NaSr2AcTe2Se2 (P2/m)

This crystal was modelled from NaSr2AcTe4 (P2/m) by replacing 50% of the Te by Se in an ordered pattern.

Method
Our DFT code relaxed the cell in HSE06, with our DFT code's soft PAW datasets, plane waves to 590 eV, Gaussian smearing of 0.02 eV, and energies, forces and stresses corrected to twice the k-points along each axis by r2SCAN's change. A copy was also relaxed with r2SCAN (our DFT code) and the machine-learned potential MACE-MPA-0.

Computing times, on virtual CPUs of a shared AMD EPYC server
Method | k-points | One run
HSE06 (our DFT code) | 2×4×2 | 62 s on 2 CPUs
r2SCAN (our DFT code) | 4×6×4 | 1.8 min on 1 CPU
MS-B86bl (VASP) | 4×6×4 | not given
mBJ (VASP) | 4×6×4 | not given
DSH (our DFT code) | 2×3×2 | 75 s on 2 CPUs
MACE-MPA-0 | n/a | under 1 s on 1 CPU
One run is the wall time to compute the 8-atom cell from scratch, at fixed geometry with those k-points, plus any analysis of its bands, orbitals and charges, which differs between methods. One run of DSH (our DFT code) leaves out the run for its permittivity. Semilocal runs correct the energies, forces and stresses of HSE06 (our DFT code) for a coarse k-mesh, and a single run's time leaves them out.

Spin-orbit coupling is left out of the properties listed below, though the crystal holds Ac and Te. The HSE06 k-mesh is coarse, which can put its gap about 0.05 eV off.

Structure
The crystal is monoclinic (P2/m). Its primitive cell in POSCAR format:
NaSr2AcTe2Se2
1.0
7.9536 0 -0.1373
0 4.5469 0
-2.7206 0 7.5097
Na Sr Se Te Ac
1 2 2 2 1
Direct
0 0 0
0 0.5 0.5
0.5 0 0.5
0.2642 0 0.7491
0.7358 0 0.2509
0.241 0.5 0.2416
0.759 0.5 0.7584
0.5 0.5 0

Properties
Band gap (eV): HSE06 gives 2.10, r2SCAN gives 1.76
Formation energy (eV/atom): HSE06 gives −1.916, r2SCAN gives −2.000, MACE-MPA-0 gives −1.728
Volume per atom (Å³): HSE06 gives 33.74, r2SCAN gives 33.87, MACE-MPA-0 gives 34.06
Bulk modulus (GPa): MACE-MPA-0 gives 34
Harmonic-mean electron mass (m_e): r2SCAN gives 0.446

In HSE06 the gap is direct. LDA in the program VASP disagrees on the band gap, giving 1.07 eV. PBEsol in our DFT code disagrees on the band gap, giving 1.22 eV.

Stability
At 0 K, HSE06 finds no imaginary vibration at the zone centre. Its HSE06 energy of mixing from NaSr2AcTe4 and NaSr2AcSe4 in the P2/m structure is +9 meV/atom.